Crystal record: Sn7Si9 (P3m1)

Sn7Si9 was built from Ge7Si9 (P3m1; itself made from Si by substitution) by replacing Ge by Sn.

Method
We optimised the atoms and lattice with plane-wave r2SCAN in VASP, keeping the symmetry. For comparison we relaxed it with PBE (VASP).

Computing times, on virtual CPUs of a shared server
Method | k-points | One run
r2SCAN (VASP) | 9×9×1 | not given
r2SCAN (GPAW) | 9×9×1 | 14 min on 8 CPUs
PBE (VASP) | 9×9×1 | not given
One run is the wall time to compute the 16-atom cell from scratch, at fixed geometry with those k-points, plus any analysis of its bands, orbitals and charges, which differs between methods.

An atom moved by 1.7 Å as the cell relaxed, so its bonds may not be those that it was built with. The cell's proportions changed by 32% as it relaxed. A machine-learned potential finds that this structure, once disturbed, distorts and gains at least 51 meV per atom. The density of states is a broadened average over interpolated bands, and can be 20% or more from the value at the Fermi level itself.

Structure
The crystal is trigonal (P3m1). Its primitive cell in POSCAR format:
Sn7Si9
1.0
3.8194 0 0
-1.9097 -3.3077 0
0 0 -33.2518
Si Sn
9 7
Direct
0.3333 0.6667 0.0075
0.3333 0.6667 0.9373
0 0 0.62
0.3333 0.6667 0.6431
0 0 0.2222
0.3333 0.6667 0.1984
0 0 0.1029
0.3333 0.6667 0.1271
0 0 0.0317
0 0 0.8978
0 0 0.8077
0.3333 0.6667 0.7242
0 0 0.5411
0.3333 0.6667 0.4814
0 0 0.3003
0.3333 0.6667 0.3573

Stability
In r2SCAN it is unstable against its elements.

Properties
Property | Method and value
Formation energy (eV/atom) | r2SCAN gives 0.253, PBE gives 0.195
Volume per atom (Å³) | r2SCAN gives 26.26, PBE gives 26.32
Density of states within 0.4 eV of E_F (states/eV per atom) | r2SCAN gives 0.25, PBE gives 0.30

It has no band gap in r2SCAN, and the states at the Fermi level are mainly Sn p. The tight-binding model GFN1-xTB has no result, as it relaxes the crystal to another structure. The machine-learned potential PET-MAD-S 1.6 has no result, as it relaxes the crystal to another structure.